Crystal record: La5NaS8 (I-4)

This crystal was modelled from La5AgS8 (I-4) by replacing Ag by Na.

The geometry is from r2SCAN (our DFT code, 500 eV cutoff) under symmetry constraints. Single-point runs followed with the hybrid HSE06 (VASP). Values from PBEsol (our DFT code) and the machine-learned potential PET-OMat-S+D3(BJ) follow a separate relaxation.

Computing times, on virtual CPUs of a shared AMD EPYC server
Method | k-points | One run
r2SCAN (our DFT code) | 4×4×4 | 81 s on 1 CPU
PBEsol (our DFT code) | 4×4×4 | 44 s on 1 CPU
SCAN (VASP) | 4×4×4 | not given
TASK (VASP) | 4×4×4 | not given
B1WC (VASP) | 2×2×2 | not given
HSE06 (VASP) | 2×2×2 | not given
PET-OMat-S+D3(BJ) | n/a | under 1 s on 1 CPU
One run is the wall time to compute the 14-atom cell from scratch, at fixed geometry with those k-points, plus any analysis of its bands, orbitals and charges, which differs between methods.

The formation energy's elemental references include the S8 molecule.

{"space_group": "I-4 (No. 82)", "abc_angstrom": [8.757, 8.757, 8.75], "angles": [90, 90, 90], "sites": [["S", "8g", 0.0728, 0.6745, 0.0492], ["S", "8g", 0.1812, 0.0749, 0.3117], ["Na", "2a", 0, 0, 0], ["La", "2d", 0.5, 0, 0.25], ["La", "8g", 0.2479, 0.3684, 0.1294]]}

Na has 8 S at 2.95 to 3.22 Å; La has 8 S at 2.89 to 3.19 Å.

Band gap (eV): r2SCAN gives 2.33, HSE06 gives 2.87, PBEsol gives 1.79
Formation energy (eV/atom): r2SCAN gives −2.439, PBEsol gives −2.171, PET-OMat-S+D3(BJ) gives −2.282
Volume per atom (Å³): r2SCAN gives 23.96, PBEsol gives 22.83, PET-OMat-S+D3(BJ) gives 22.96
Mean static permittivity: r2SCAN gives 20.5, PBEsol gives 19.8
Bulk modulus (GPa): PBEsol gives 73, PET-OMat-S+D3(BJ) gives 70
Harmonic-mean electron mass (m_e): r2SCAN gives 0.741, PBEsol gives 0.655

In r2SCAN the valence edge is mainly S p; the conduction edge is mainly La d.

At 0 K, r2SCAN finds no imaginary vibration at the zone centre.